Relaxed structures: InGa5P3As3

In InGa5P3As3, one As atom in 6 (site 1 of 2) was replaced by Si, Ge or Sn. All runs used one cell of 24 atoms, in which the atoms and the lattice relaxed.

InGa5P3As3 (Pmm2), relaxed in BEEF-vdW (VASP):
{"group": "Pmm2", "cell": {"a": 4.045, "b": 12.138, "c": 5.726}, "sites": [["As", "1b", 0, 0.5, 0.2564], ["As", "2h", 0.5, 0.3299, 0.7565], ["Ga", "1d", 0.5, 0.5, 0.5098], ["Ga", "2g", 0, 0.3304, 0.01], ["Ga", "2h", 0.5, 0.1662, 0.4903], ["In", "1a", 0, 0, 0.9896], ["P", "1c", 0.5, 0, 0.716], ["P", "2g", 0, 0.1715, 0.2572]]}

InGa5P3As3 (Pmm2), relaxed in r2SCAN+D3(BJ)-ATM (our DFT code):
{"group": "Pmm2", "cell": {"a": 3.966, "b": 11.908, "c": 5.616}, "sites": [["As", "1b", 0, 0.5, 0.2564], ["As", "2h", 0.5, 0.3306, 0.7564], ["Ga", "1d", 0.5, 0.5, 0.5093], ["Ga", "2g", 0, 0.3314, 0.0092], ["Ga", "2h", 0.5, 0.1672, 0.4911], ["In", "1a", 0, 0, 0.9911], ["P", "1c", 0.5, 0, 0.7151], ["P", "2g", 0, 0.1726, 0.2574]]}

InGa5P3As3 (Pmm2), relaxed in HSE06 (our DFT code):
{"group": "Pmm2", "cell": {"a": 3.987, "b": 11.981, "c": 5.651}, "sites": [["As", "1b", 0, 0.5, 0.256], ["As", "2h", 0.5, 0.3306, 0.756], ["Ga", "1d", 0.5, 0.5, 0.5095], ["Ga", "2g", 0, 0.3311, 0.0095], ["Ga", "2h", 0.5, 0.1669, 0.4913], ["In", "1a", 0, 0, 0.991], ["P", "1c", 0.5, 0, 0.7166], ["P", "2g", 0, 0.1719, 0.2566]]}

Si substituting for As (site 1 of 2) in InGa5P3As3 (Pmm2), 1 in 6, relaxed in r2SCAN (our DFT code):
24
Lattice="-3.9718 -0.0091 -5.6232 3.9718 -0.0091 -5.6232 0 -11.9728 -0.0192" pbc="T T T"
Ga -0.006 -8.013 -11.204
P -0.002 -9.927 -9.825
As 0.013 -6 -9.824
P 0.012 -2.092 -9.801
Ga -1.986 -5.984 -8.4
Ga 1.986 -2.054 -8.433
Ga 1.986 -5.936 -8.341
P -1.986 -0.023 -7.228
P 1.986 -0.011 -7.24
As -1.986 -8.021 -7.014
As 1.986 -8.024 -7.03
As -1.986 -3.975 -6.987
Si 1.986 -3.976 -7.002
In 0.005 -0.022 -5.667
Ga 0.006 -8.004 -5.581
Ga 0.045 -3.967 -5.599
Ga 3.926 -3.967 -5.599
P 0.002 -9.918 -4.202
As -0.013 -5.991 -4.201
P -0.012 -2.083 -4.178
Ga -1.986 -9.973 -2.874
Ga 1.986 -9.979 -2.87
Ga 1.986 -2.02 -2.873
In -0.005 -0.013 -0.044

Si substituting for As (site 1 of 2) in InGa5P3As3 (Pmm2), 1 in 6, relaxed in PBEsol (VASP):
24
Lattice="-3.963 -0.0098 -5.6056 3.963 -0.0098 -5.6056 0 -11.952 -0.0207" pbc="T T T"
Ga -0.006 -8.005 -11.168
P -0.002 -9.918 -9.797
As 0.016 -5.99 -9.795
P 0.013 -2.085 -9.77
Ga -1.982 -5.973 -8.373
Ga 1.982 -2.048 -8.408
Ga 1.982 -5.925 -8.312
P -1.982 -0.025 -7.203
P 1.982 -0.013 -7.216
As -1.982 -8.012 -6.995
As 1.982 -8.014 -7.012
As -1.982 -3.965 -6.964
Si 1.982 -3.964 -6.981
In 0.006 -0.024 -5.651
Ga 0.006 -7.995 -5.562
Ga 0.048 -3.955 -5.581
Ga 3.915 -3.955 -5.581
P 0.002 -9.908 -4.191
As -0.016 -5.98 -4.19
P -0.013 -2.075 -4.164
Ga -1.982 -9.961 -2.869
Ga 1.982 -9.968 -2.864
Ga 1.982 -2.012 -2.867
In -0.006 -0.014 -0.045

Si substituting for As (site 1 of 2) in InGa5P3As3 (Pmm2), 1 in 6, relaxed in BEEF-vdW (VASP):
24
Lattice="-4.0356 -0.0107 -5.7111 4.0356 -0.0107 -5.7111 0 -12.1561 -0.0227" pbc="T T T"
Ga -0.007 -8.15 -11.376
P -0.002 -10.094 -9.982
As 0.016 -6.093 -9.98
P 0.012 -2.117 -9.954
Ga 2.018 -2.083 -8.566
Ga -2.018 -6.075 -8.531
Ga 2.018 -6.019 -8.463
P -2.018 -0.028 -7.337
P 2.018 -0.016 -7.348
As -2.018 -8.155 -7.127
As 2.018 -8.155 -7.145
As -2.018 -4.029 -7.092
Si 2.018 -4.029 -7.113
In 0.005 -0.025 -5.763
Ga 0.007 -8.139 -5.665
Ga 0.058 -4.014 -5.687
Ga 3.978 -4.014 -5.687
P 0.002 -10.084 -4.271
As -0.016 -6.082 -4.269
P -0.012 -2.106 -4.243
Ga -2.018 -10.139 -2.928
Ga 2.018 -10.146 -2.921
Ga 2.018 -2.043 -2.925
In -0.005 -0.014 -0.052

Si substituting for As (site 1 of 2) in InGa5P3As3 (Pmm2), 1 in 6, relaxed in r2SCAN+D3(BJ)-ATM (our DFT code):
24
Lattice="-3.9566 -0.0093 -5.6024 3.9566 -0.0093 -5.6024 0 -11.9308 -0.0197" pbc="T T T"
Ga -0.006 -7.985 -11.164
P -0.002 -9.892 -9.789
As 0.014 -5.98 -9.789
P 0.012 -2.086 -9.764
Ga -1.978 -5.963 -8.37
Ga 1.978 -2.047 -8.401
Ga 1.978 -5.915 -8.311
P -1.978 -0.023 -7.202
P 1.978 -0.011 -7.214
As -1.978 -7.994 -6.99
As 1.978 -7.996 -7.005
As -1.978 -3.962 -6.961
Si 1.978 -3.962 -6.976
Ga 0.006 -7.976 -5.561
Ga 0.045 -3.953 -5.578
Ga 3.912 -3.953 -5.578
In 0.005 -0.022 -5.645
P 0.002 -9.883 -4.187
As -0.014 -5.971 -4.186
P -0.012 -2.077 -4.161
Ga -1.978 -9.937 -2.865
Ga 1.978 -9.944 -2.86
Ga 1.978 -2.014 -2.862
In -0.005 -0.013 -0.043

Si substituting for As (site 1 of 2) in InGa5P3As3 (Pmm2), 1 in 6, relaxed in HSE06 (our DFT code):
24
Lattice="-3.9679 -0.0014 -5.6623 3.9679 -0.0014 -5.6623 0 -11.9899 -0.003" pbc="T T T"
Ga -0.007 -8.021 -11.276
P -0.001 -9.931 -9.881
As 0.012 -6 -9.883
P 0.01 -2.062 -9.871
Ga -1.984 -5.991 -8.443
Ga 1.984 -5.951 -8.394
P 1.984 -11.987 -7.285
P -1.984 -0.006 -7.267
As 1.984 -8.029 -7.064
Si 1.984 -3.965 -7.065
As -1.984 -8.027 -7.05
As -1.984 -3.967 -7.039
In 0.008 -0.009 -5.713
Ga 0.007 -8.02 -5.613
Ga 0.051 -3.966 -5.608
Ga 3.917 -3.966 -5.608
P 0.001 -9.93 -4.218
As -0.012 -5.998 -4.221
P -0.01 -2.061 -4.209
Ga -1.984 -9.992 -2.886
Ga 1.984 -9.994 -2.88
Ga 1.984 -2.005 -2.889
Ga -1.984 -2.037 -2.838
In -0.008 -0.008 -0.051

Ge substituting for As (site 1 of 2) in InGa5P3As3 (Pmm2), 1 in 6, relaxed in r2SCAN (our DFT code):
24
Lattice="-3.9811 -0.0085 -5.6283 3.9811 -0.0085 -5.6283 0 -11.984 -0.018" pbc="T T T"
Ga -0.005 -8.024 -11.219
Ga -0.021 -3.979 -11.214
P -0.002 -9.935 -9.832
As 0.01 -6.012 -9.832
P 0.01 -2.086 -9.807
Ga -1.991 -5.994 -8.407
Ga 1.991 -5.971 -8.361
P 1.991 -11.983 -7.259
P -1.991 -0.019 -7.233
As -1.991 -8.031 -7.018
As 1.991 -8.041 -7.031
As -1.991 -3.978 -6.998
Ge 1.991 -3.979 -7.01
In 0.004 -0.017 -5.677
Ga 0.005 -8.016 -5.59
Ga 0.021 -3.97 -5.586
P 0.002 -9.927 -4.203
As -0.01 -6.003 -4.203
P -0.01 -2.077 -4.179
Ga -1.991 -9.981 -2.882
Ga 1.991 -9.988 -2.875
Ga 1.991 -2.017 -2.874
Ga -1.991 -2.016 -2.824
In -0.004 -0.009 -0.049

Ge substituting for As (site 1 of 2) in InGa5P3As3 (Pmm2), 1 in 6, relaxed in PBEsol (VASP):
24
Lattice="-3.9727 -0.0077 -5.6113 3.9727 -0.0077 -5.6113 0 -11.9585 -0.0163" pbc="T T T"
Ga -0.005 -8.011 -11.181
Ga -0.023 -3.964 -11.179
P -0.002 -9.919 -9.801
As 0.012 -5.996 -9.801
P 0.012 -2.074 -9.777
Ga -1.986 -5.978 -8.378
Ga 1.986 -5.957 -8.331
P 1.986 -11.957 -7.235
P -1.986 -0.019 -7.208
As -1.986 -8.016 -6.997
As 1.986 -8.027 -7.01
As -1.986 -3.963 -6.974
Ge 1.986 -3.964 -6.988
In 0.005 -0.017 -5.662
Ga 0.005 -8.003 -5.57
Ga 0.023 -3.956 -5.568
P 0.002 -9.912 -4.19
As -0.012 -5.988 -4.19
P -0.012 -2.066 -4.166
Ga -1.986 -9.966 -2.875
Ga 1.986 -9.973 -2.867
Ga 1.986 -2.008 -2.869
Ga -1.986 -2.009 -2.818
In -0.005 -0.01 -0.051

Ge substituting for As (site 1 of 2) in InGa5P3As3 (Pmm2), 1 in 6, relaxed in BEEF-vdW (VASP):
24
Lattice="-4.036 -0.0115 -5.7269 4.036 -0.0115 -5.7269 0 -12.1692 -0.0245" pbc="T T T"
Ga -0.007 -8.168 -11.421
Ga -0.023 -4.035 -11.386
P -0.002 -10.104 -10.012
As 0.011 -6.118 -10.007
P 0.011 -2.106 -9.979
Ga -2.018 -6.098 -8.552
Ga 2.018 -6.07 -8.504
P 2.018 -12.168 -7.391
P -2.018 -0.022 -7.356
As 2.018 -8.181 -7.162
As -2.018 -8.171 -7.145
As -2.018 -4.037 -7.125
Ge 2.018 -4.039 -7.142
In 0.005 -0.015 -5.788
Ga 0.007 -8.156 -5.694
Ga 0.023 -4.023 -5.659
P 0.002 -10.093 -4.285
As -0.011 -6.106 -4.28
P -0.011 -2.094 -4.252
Ga 2.018 -10.155 -2.94
Ga -2.018 -10.144 -2.949
Ga -2.018 -2.032 -2.878
Ga 2.018 -2.034 -2.93
In -0.005 -0.004 -0.061

Ge substituting for As (site 1 of 2) in InGa5P3As3 (Pmm2), 1 in 6, relaxed in r2SCAN+D3(BJ)-ATM (our DFT code):
24
Lattice="-3.9626 -0.0092 -5.6094 3.9626 -0.0092 -5.6094 0 -11.9457 -0.0194" pbc="T T T"
Ga -0.005 -7.999 -11.181
Ga -0.021 -3.967 -11.177
P -0.002 -9.905 -9.801
As 0.011 -5.994 -9.801
P 0.011 -2.081 -9.775
Ga -1.981 -5.975 -8.379
Ga 1.981 -5.951 -8.332
P 1.981 -11.946 -7.239
P -1.981 -0.021 -7.21
As -1.981 -8.006 -6.998
As 1.981 -8.016 -7.011
As -1.981 -3.966 -6.975
Ge 1.981 -3.967 -6.987
In 0.004 -0.019 -5.655
Ga 0.005 -7.989 -5.571
Ga 0.021 -3.958 -5.568
P 0.002 -9.896 -4.192
As -0.011 -5.985 -4.191
P -0.011 -2.072 -4.165
Ga 1.981 -9.957 -2.866
Ga -1.981 -9.949 -2.872
Ga 1.981 -2.012 -2.864
Ga -1.981 -2.011 -2.813
In -0.004 -0.01 -0.046

Ge substituting for As (site 1 of 2) in InGa5P3As3 (Pmm2), 1 in 6, relaxed in HSE06 (our DFT code):
24
Lattice="-3.9742 0.0009 -5.6759 3.9742 0.0009 -5.6759 0 -11.9947 0.0019" pbc="T T T"
Ga -0.006 -8.024 -11.304
Ga -0.027 -3.966 -11.277
P -0.001 -9.931 -9.899
As 0.01 -6.006 -9.901
P 0.007 -2.049 -9.893
Ga -1.987 -5.994 -8.46
Ga 1.987 -5.983 -8.427
P 1.987 -11.978 -7.294
P -1.987 0.001 -7.283
As -1.987 -8.029 -7.062
As 1.987 -8.041 -7.072
As -1.987 -3.965 -7.057
Ge 1.987 -3.964 -7.083
In 0.008 -0.003 -5.732
Ga 0.006 -8.025 -5.628
Ga 0.027 -3.967 -5.601
P 0.001 -9.932 -4.223
As -0.01 -6.007 -4.226
P -0.007 -2.05 -4.217
Ga -1.987 -9.995 -2.895
Ga 1.987 -9.996 -2.886
Ga -1.987 -2.009 -2.86
Ga 1.987 -2 -2.893
In -0.008 -0.004 -0.056

Sn substituting for As (site 1 of 2) in InGa5P3As3 (Pmm2), 1 in 6, relaxed in r2SCAN (our DFT code):
24
Lattice="-3.9631 0.0004 -5.7253 3.9631 0.0004 -5.7253 0 -12.0736 0.0008" pbc="T T T"
Ga -0.012 -8.093 -11.419
Ga 0.063 -3.999 -11.26
P -0.001 -9.991 -9.997
As 0.01 -6.094 -9.983
P 0.01 -2.021 -9.977
Ga 1.982 -6.162 -8.538
Ga -1.982 -6.058 -8.529
P -1.982 -12.058 -7.36
P 1.982 -12.003 -7.376
Sn 1.982 -3.997 -7.163
As 1.982 -8.152 -7.135
As -1.982 -8.094 -7.128
As -1.982 -3.991 -7.128
In 0.014 -12.056 -5.798
Ga 0.012 -8.094 -5.694
Ga -0.063 -3.999 -5.534
P 0.001 -9.991 -4.272
As -0.01 -6.094 -4.258
P -0.01 -2.022 -4.252
Ga -1.982 -10.052 -2.943
Ga 1.982 -10.056 -2.925
Ga 1.982 -1.988 -2.912
Ga -1.982 -1.898 -2.921
In -0.014 -12.057 -0.073

Sn substituting for As (site 1 of 2) in InGa5P3As3 (Pmm2), 1 in 6, relaxed in PBEsol (VASP):
24
Lattice="-3.9507 0.0007 -5.7097 3.9507 0.0007 -5.7097 0 -12.0483 0.0015" pbc="T T T"
Ga -0.012 -8.08 -11.385
Ga 0.063 -3.984 -11.227
P -0.002 -9.976 -9.97
As 0.012 -6.079 -9.955
P 0.011 -2.009 -9.95
Ga 1.975 -6.151 -8.506
Ga -1.975 -6.043 -8.503
P 1.975 -11.978 -7.353
P -1.975 -12.032 -7.337
As -1.975 -8.08 -7.109
As 1.975 -8.143 -7.114
As -1.975 -3.977 -7.111
Sn 1.975 -3.984 -7.145
In 0.015 -12.031 -5.783
Ga 0.012 -8.081 -5.675
Ga -0.063 -3.985 -5.517
P 0.002 -9.976 -4.26
As -0.012 -6.08 -4.246
P -0.011 -2.01 -4.241
Ga -1.975 -10.037 -2.938
Ga 1.975 -10.04 -2.919
Ga 1.975 -1.98 -2.907
Ga -1.975 -1.889 -2.915
In -0.015 -12.031 -0.074

Sn substituting for As (site 1 of 2) in InGa5P3As3 (Pmm2), 1 in 6, relaxed in BEEF-vdW (VASP):
24
Lattice="-4.0291 0.0009 -5.8184 4.0291 0.0009 -5.8184 0 -12.2678 0.0019" pbc="T T T"
Ga -0.011 -8.239 -11.598
Ga 0.061 -4.053 -11.435
P 0 -10.165 -10.159
As 0.013 -6.194 -10.141
P 0.011 -2.039 -10.142
Ga 2.015 -6.262 -8.664
Ga -2.015 -6.157 -8.662
P -2.015 -12.247 -7.478
P 2.015 -12.193 -7.492
Sn 2.015 -4.048 -7.281
As 2.015 -8.293 -7.247
As -2.015 -8.234 -7.242
As -2.015 -4.043 -7.243
In 0.013 -12.249 -5.902
Ga 0.011 -8.24 -5.779
Ga -0.061 -4.054 -5.616
P 0 -10.166 -4.34
As -0.013 -6.195 -4.323
P -0.011 -2.039 -4.323
Ga -2.015 -10.222 -2.994
Ga 2.015 -10.226 -2.981
Ga 2.015 -2.002 -2.969
Ga -2.015 -1.914 -2.976
In -0.013 -12.25 -0.084

Sn substituting for As (site 1 of 2) in InGa5P3As3 (Pmm2), 1 in 6, relaxed in r2SCAN+D3(BJ)-ATM (our DFT code):
24
Lattice="-3.9473 0.0004 -5.7046 3.9473 0.0004 -5.7046 0 -12.0301 0.0008" pbc="T T T"
Ga -0.012 -8.064 -11.378
Ga 0.064 -3.985 -11.219
P -0.002 -9.954 -9.961
As 0.01 -6.072 -9.947
P 0.01 -2.014 -9.941
Ga 1.974 -6.141 -8.507
Ga -1.974 -6.036 -8.498
P -1.974 -12.015 -7.334
P 1.974 -11.959 -7.349
As -1.974 -8.065 -7.103
As 1.974 -8.124 -7.109
As -1.974 -3.977 -7.103
Sn 1.974 -3.983 -7.137
In 0.014 -12.013 -5.776
Ga 0.012 -8.064 -5.674
Ga -0.064 -3.985 -5.514
P 0.002 -9.955 -4.256
As -0.01 -6.072 -4.243
P -0.01 -2.015 -4.236
Ga -1.974 -10.015 -2.933
Ga 1.974 -10.019 -2.914
Ga 1.974 -1.982 -2.901
Ga -1.974 -1.89 -2.91
In -0.014 -12.013 -0.071

Sn substituting for As (site 1 of 2) in InGa5P3As3 (Pmm2), 1 in 6, relaxed in HSE06 (our DFT code):
24
Lattice="-3.9602 0.0001 -5.7502 3.9602 0.0001 -5.7502 0 -12.1135 0.0002" pbc="T T T"
Ga -0.013 -8.127 -11.468
Ga 0.069 -4.009 -11.29
P -0.001 -10.031 -10.045
As 0.009 -6.117 -10.031
P 0.009 -2.017 -10.025
Ga 1.98 -6.191 -8.573
Ga -1.98 -6.084 -8.566
P -1.98 -12.096 -7.386
P 1.98 -12.043 -7.4
As 1.98 -8.183 -7.171
As -1.98 -8.123 -7.163
As -1.98 -4.003 -7.172
Sn 1.98 -4.012 -7.216
In 0.014 -12.092 -5.823
Ga 0.013 -8.127 -5.718
Ga -0.069 -4.009 -5.54
P 0.001 -10.031 -4.295
As -0.009 -6.117 -4.281
P -0.009 -2.017 -4.275
Ga -1.98 -10.09 -2.952
Ga 1.98 -10.093 -2.938
Ga 1.98 -1.985 -2.923
Ga -1.98 -1.895 -2.93
In -0.014 -12.092 -0.073
